Relaxed structures: ScAgBr4

A uniaxial stress strained ScAgBr4 along [001]. Positive strain is tensile. Indices refer to the conventional cell of the ordered crystal (P2/m). On the hexagonal axes of the simpler crystal in which Sc and Ag aren't told apart, [001] is of the type <10-10>. The atoms and the rest of the lattice relaxed, so that the only stress is the imposed one.

ScAgBr4 (P2/m), -0.8% uniaxial strain along [001], relaxed in PBE+D3(BJ) (VASP):
{"group": "P2/m", "cell": {"a": 6.213, "b": 3.9, "c": 6.95, "beta": 91.18}, "sites": [["Ag", "1f", 0, 0.5, 0.5], ["Br", "2m", 0.2443, 0, 0.6954], ["Br", "2n", 0.2537, 0.5, 0.1464], ["Sc", "1a", 0, 0, 0]]}

ScAgBr4 (P2/m), -1.6% uniaxial strain along [001], relaxed in PBE+D3(BJ) (VASP):
{"group": "P2/m", "cell": {"a": 6.224, "b": 3.908, "c": 6.894, "beta": 91.21}, "sites": [["Ag", "1f", 0, 0.5, 0.5], ["Br", "2m", 0.2457, 0, 0.6947], ["Br", "2n", 0.2535, 0.5, 0.147], ["Sc", "1a", 0, 0, 0]]}

ScAgBr4 (P2/m), -2.4% uniaxial strain along [001], relaxed in PBE+D3(BJ) (VASP):
{"group": "P2/m", "cell": {"a": 6.236, "b": 3.916, "c": 6.838, "beta": 91.28}, "sites": [["Ag", "1f", 0, 0.5, 0.5], ["Br", "2m", 0.2469, 0, 0.6941], ["Br", "2n", 0.2533, 0.5, 0.1476], ["Sc", "1a", 0, 0, 0]]}

ScAgBr4 (P2/m), -2.4% uniaxial strain along [001], other dimensions held, relaxed in PBE+D3(BJ) (VASP):
{"group": "P2/m", "cell": {"a": 6.203, "b": 3.893, "c": 6.838, "beta": 91.17}, "sites": [["Ag", "1f", 0, 0.5, 0.5], ["Br", "2m", 0.249, 0, 0.6941], ["Br", "2n", 0.2548, 0.5, 0.1481], ["Sc", "1a", 0, 0, 0]]}
